Computed properties of ScAl2F9 (P-3m1)

ScAl2F9 was modelled from AlF3 (P321) by replacing 33.3% of the Al by Sc in an ordered pattern.

The geometry is from r2SCAN (our DFT code, 500 eV cutoff) under symmetry constraints. Single-point runs followed with G0W0@HSE06 (VASP). Values from PBEsol (our DFT code) follow a separate relaxation.

Computing times, on virtual CPUs of a shared AMD EPYC server
Method | k-points | One run
r2SCAN (our DFT code) | 5×5×4 | 23 s on 1 CPU
PBEsol (our DFT code) | 5×5×4 | 13 s on 1 CPU
r2SCAN+D3(BJ)-ATM (our DFT code) | 5×5×4 | 9 s on 1 CPU
HSE06 (VASP) | 3×3×2 | not given
DD-r2SCANH (our DFT code) | 3×3×2 | 50 s on 1 CPU
G0W0@HSE06 (VASP) | 3×3×2 | not given
evGW0@r2SCAN (VASP) | 3×3×2 | not given
RPA@r2SCAN (VASP) | n/a | not given
G0W0+BSE (VASP) | 4×4×3 | not given
One run is the wall time to compute the 12-atom cell from scratch, at fixed geometry with those k-points, plus any analysis of its bands, orbitals and charges, which differs between methods. One run of DD-r2SCANH (our DFT code) leaves out the run for its permittivity. The time of a method with +BSE in its name includes its semilocal bands and screening, but not the run whose gap it borrows. The RPA's time for a cell covers about twenty starts of its program, on the primitive cell and several k-meshes, which count as one run.

The G0W0@HSE06 gap is rough, as its basis and k-mesh aren't fully converged.

Method | Band gap (eV) | Formation energy (eV/atom) | Volume per atom (Å³) | Mean static permittivity
r2SCAN | 7.45 | −3.991 | 13.09 | 5.5
G0W0@HSE06 | 12.63 | n/a | n/a | n/a
PBEsol | 6.76 | −3.693 | 13.15 | 5.8

In r2SCAN the gap is nearly direct in this ordered cell; the valence edge is mainly F p; the conduction edge is mainly Sc d. The self-consistent evGW0@r2SCAN in the program VASP gives a band gap of 12.48 eV. Excitons were added by the Bethe-Salpeter equation (G0W0+BSE, in VASP), on PBEsol bands moved rigidly to the gap of G0W0@HSE06. A supercell's folded zone can make an indirect gap and its exciton count as direct. In tests, such excitons' binding energies lay up to 35% above those of published calculations. The ions are held still. In a polar crystal their screening weakens the real binding, at times severalfold if it is well under 1 eV. The equation's k-mesh and limited bands can put its refractive index 5% off, or 10% near the absorption edge. Too narrow a borrowed gap puts the excitons too low by as much, and an index too high. In G0W0+BSE, the lowest direct exciton's binding energy is 3.22 eV, the lowest bright exciton's energy is 10.19 eV and the mean refractive index at 589 nm is 1.37. The binding energy counts from the smallest direct gap, and that exciton is dark or weak.

At 0 K, r2SCAN finds no imaginary vibration at the zone centre, though the machine-learned potential SevenNet-l3i5 finds it unstable, with imaginary vibration in a supercell of 48 atoms (down to 45i cm⁻¹). Its r2SCAN energy of mixing from AlF3 and ScF3 in the Pm-3m structure is +5 meV/atom. The RPA's numerical error is about 5 meV per atom in a crystal with a clear gap and 15 in one without, or at times three times that, so it doesn't resolve smaller differences. In RPA@r2SCAN (VASP), at the r2SCAN geometry, this crystal's formation energy from the elements is −3.940 eV/atom, and its energy of mixing from AlF3 and ScF3 in the Pm-3m structure is 7.2 meV/atom.

The crystal is trigonal (P-3m1). Its primitive cell in extended XYZ format, in Å:
12
Lattice="2.6346 -4.5633 0 2.6346 -1.5211 -4.3023 5.3326 3.0788 2.177" pbc="T T T"
F 5.271 1.447 1.023
F 5.301 -1.503 -1.063
F 5.331 -4.453 -3.148
F 4.078 -3.73 -1.104
F 6.523 0.724 -1.022
F 3.984 -0.742 1.089
F 3.984 0.779 -1.063
F 4.078 -2.284 -3.148
F 6.523 -0.722 1.023
Sc 0 0 0
Al 5.238 -0.018 -0.013
Al 5.364 -2.987 -2.112